Computed properties of InCuSn2 (P-6m2)

This crystal was derived from AuCuSn2 (P-6m2; itself made from AuSn by substitution) by replacing Au by In.

How was it computed?
The geometry is from PBE (GPAW, 650 eV cutoff) under symmetry constraints. Values from the machine-learned potential PET-OMat-S and PBEsol (VASP) follow a separate relaxation.

Computing times, on virtual CPUs of a shared server
Method | k-points | One run
PBE (GPAW) | 10×10×4 | 2.1 min on 6 CPUs
PBEsol (VASP) | 10×10×4 | not given
TPSS (VASP) | 10×10×4 | not given
PET-OMat-S | n/a | under 1 s on 1 CPU
One run is the wall time to compute the 8-atom cell from scratch, at fixed geometry with those k-points, plus any analysis of its bands, orbitals and charges, which differs between methods.

The density of states is a broadened average over interpolated bands, and can be 20% or more from the value at the Fermi level itself.

Where are the atoms?
The crystal is hexagonal (P-6m2). Its primitive cell in POSCAR format:
InCuSn2
1.0
4.35 0 0
-2.175 3.7672 0
0 0 11.9124
Cu Sn In
2 4 2
Direct
0 0 0.6077
0 0 0.3923
0.6667 0.3333 0
0.3333 0.6667 0.6953
0.6667 0.3333 0.5
0.3333 0.6667 0.3047
0 0 0.8509
0 0 0.1491

What does the calculation predict?
Property | Method and value
Formation energy (eV/atom) | PBE gives 0.052, PET-OMat-S gives 0.040, PBEsol gives 0.022
Volume per atom (Å³) | PBE gives 24.40, PET-OMat-S gives 24.28, PBEsol gives 23.13
Bulk modulus (GPa) | PET-OMat-S gives 55
Density of states at E_F (states/eV per atom) | PBE gives 0.47, PBEsol gives 0.45
Highest phonon at Γ (cm⁻¹) | PET-OMat-S gives 177

It has no band gap in PBE.

What is known of its stability?
At 0 K, local-orbital PBE in the program CP2K finds no imaginary vibration at the zone centre. In PBE it is unstable against its elements.